TaIrGe (Pnma)

TaIrGe was built from TaCoGe (Pnma) by replacing Co by Ir.

Method
The geometry is from r2SCAN (VASP, 500 eV cutoff) under symmetry constraints. Single-point runs followed with LDA (VASP). Values from PBEsol (Quantum ESPRESSO) and the machine-learned potential PET-OMat-S follow a separate relaxation.

Computing times, on virtual CPUs of a shared Intel Xeon server
Method | k-points | One run
r2SCAN (VASP) | 5×9×5 | not given
r2SCAN (GPAW) | 5×9×5 | 4.2 min on 8 CPUs
PBEsol (Quantum ESPRESSO) | 5×9×5 | not given
LDA (VASP) | 5×9×5 | not given
OFR2 (VASP) | 5×9×5 | not given
PET-OMat-S | n/a | under 1 s on 1 CPU
One run is the wall time to compute the 12-atom cell from scratch, at fixed geometry with those k-points, plus any analysis of its bands, orbitals and charges, which differs between methods.

The density of states is a broadened average over interpolated bands, and can be 20% or more from the value at the Fermi level itself.

Structure
data_TaIrGe
_symmetry_space_group_name_H-M 'Pnma'
_symmetry_Int_Tables_number 62
_cell_length_a 6.452
_cell_length_b 3.884
_cell_length_c 7.415
_cell_angle_alpha 90
_cell_angle_beta 90
_cell_angle_gamma 90
loop_
_atom_site_label
_atom_site_fract_x
_atom_site_fract_y
_atom_site_fract_z
Ir1 0.1438 0.25 0.4356
Ge1 0.2589 0.25 0.1224
Ta1 0.0258 0.25 0.8224

Properties
Method | Formation energy (eV/atom) | Volume per atom (Å³) | Bulk modulus (GPa) | Density of states within 0.4 eV of E_F (states/eV per atom)
r2SCAN | −0.503 | 15.48 | n/a | 0.31
PBEsol | −0.495 | 15.26 | n/a | 0.37
PET-OMat-S | −0.440 | 15.78 | 229 | n/a
LDA | n/a | n/a | n/a | 0.38

It has no band gap in r2SCAN, and the states at the Fermi level are mainly Ta d and Ir d.

Experiment
A sample of this composition has been made, with a cell that fits F-43m (Yan et al., 2015).

Stability
At 0 K, PET-OMat-S finds no imaginary vibration in a supercell of 48 atoms.